Cd4HgTeSe4 (Cm)

Cd4HgTeSe4 was modelled from Cd4HgTe5 (Imm2; itself made from CdTe by substitution) by replacing 80% of the Te by Se in an ordered pattern.

How was it computed?
Structure relaxed by r2SCAN in the program VASP. Relaxed separately: PBEsol (VASP) and the machine-learned potential PET-OMat-S+D3(BJ).

Computing times, on virtual CPUs of a shared server
Method | k-points | One run
r2SCAN (VASP) | 6×6×6 | not given
r2SCAN (GPAW) | 6×6×6 | 11 min on 8 CPUs
PBEsol (VASP) | 6×6×6 | not given
PET-OMat-S+D3(BJ) | n/a | under 1 s on 1 CPU
One run is the wall time to compute the 10-atom cell from scratch, at fixed geometry with those k-points, plus any analysis of its bands, orbitals and charges, which differs between methods.

Spin-orbit coupling is left out of the properties listed below, though the crystal holds Hg and Te.

Where are the atoms?
Monoclinic, Cm (No. 8), with a = 22.899 Å, b = 4.415 Å, c = 6.216 Å, β = 105.7°
Cd 2a (0.7003, 0, 0.728), 2a (0.0941, 0, 0.089), 2a (0.8987, 0, 0.889), 2a (0.3060, 0, 0.300)
Te 2a (0.2000, 0, 0.450)
Se 2a (0.5975, 0, 0.851), 2a (0.9966, 0, 0.242), 2a (0.4023, 0, 0.652), 2a (0.8031, 0, 0.056)
Hg 2a (0.5013, 0, 0.492)

What is known of its stability?
At 0 K, PET-OMat-S+D3(BJ) finds no imaginary vibration in a supercell of 80 atoms. Its r2SCAN energy of mixing from Cd4HgTe5 and Cd4HgSe5 in the Imm2 structure is +12 meV/atom.

What does the calculation predict?
Band gap (eV): r2SCAN gives 0.49, PBEsol gives 0.03
Formation energy (eV/atom): r2SCAN gives −0.604, PBEsol gives −0.444, PET-OMat-S+D3(BJ) gives −0.425
Volume per atom (Å³): r2SCAN gives 30.24, PBEsol gives 29.50, PET-OMat-S+D3(BJ) gives 29.99
Bulk modulus (GPa): PET-OMat-S+D3(BJ) gives 47

In r2SCAN the gap is direct; the valence edge is mainly Te p and Se p; the conduction edge is mainly Cd s, Se s and Hg s.